Trigonal AlInW2O8 from first principles

AlInW2O8 was derived from ScInW2O8 (P-3m1) by replacing Sc by Al.

Method
HSE06: hybrid DFT (our DFT code), gave the structure
G0W0@r2SCAN: many-body GW (VASP), at the HSE06 geometry
r2SCAN: meta-GGA DFT (our DFT code), relaxed for itself

Computing times, on virtual CPUs of a shared AMD EPYC server
Method | k-points | One run
HSE06 (our DFT code) | 5×5×4 | 65 s on 2 CPUs
HSE06 (VASP) | 3×3×2 | not given
r2SCAN (our DFT code) | 5×5×4 | 25 s on 1 CPU
r2SCAN+rVV10 (VASP) | 5×5×4 | not given
MGGAC (VASP) | 5×5×4 | not given
HSE12s (VASP) | 3×3×2 | not given
G0W0@r2SCAN (VASP) | 3×3×2 | not given
One run is the wall time to compute the 12-atom cell from scratch, at fixed geometry with those k-points, plus any analysis of its bands, orbitals and charges, which differs between methods. Semilocal runs correct the energies, forces and stresses of HSE06 (VASP) for a coarse k-mesh, and a single run's time leaves them out.

The G0W0@r2SCAN k-mesh misses a band edge, which was reached by a step of 0.17 eV along the r2SCAN bands. Spin-orbit coupling is left out of the properties listed below, though the crystal holds W. A review of the runs doubts the band gap from G0W0@r2SCAN (VASP), as the step to a band edge, which was taken from another method's bands, may not hold here.

Structure
The crystal is trigonal (P-3m1). Its primitive cell in extended XYZ format, in Å:
12
Lattice="5.5836 0 0 -2.7918 4.8355 0 0 0 7.5672" pbc="T T T"
O 0 3.224 3.387
O 2.792 1.612 4.18
O -1.465 4.07 1.107
O 4.257 0.766 6.46
O 0 1.532 1.107
O 2.792 3.304 6.46
O 1.465 4.07 1.107
O 1.326 0.766 6.46
Al 0 0 0
In 0 0 3.784
W 0 3.224 1.656
W 2.792 1.612 5.911

Properties
Method | Band gap (eV) | Formation energy (eV/atom) | Volume per atom (Å³)
HSE06 | 5.41 | −2.166 | 17.03
G0W0@r2SCAN | 6.68 | n/a | n/a
r2SCAN | 4.17 | −2.319 | 16.35

In HSE06 the gap is nearly direct; the valence edge is mainly In s and O p.

Stability
At 0 K, PBEsol in our DFT code finds it unstable, with imaginary vibration at the zone centre (down to 49i cm⁻¹).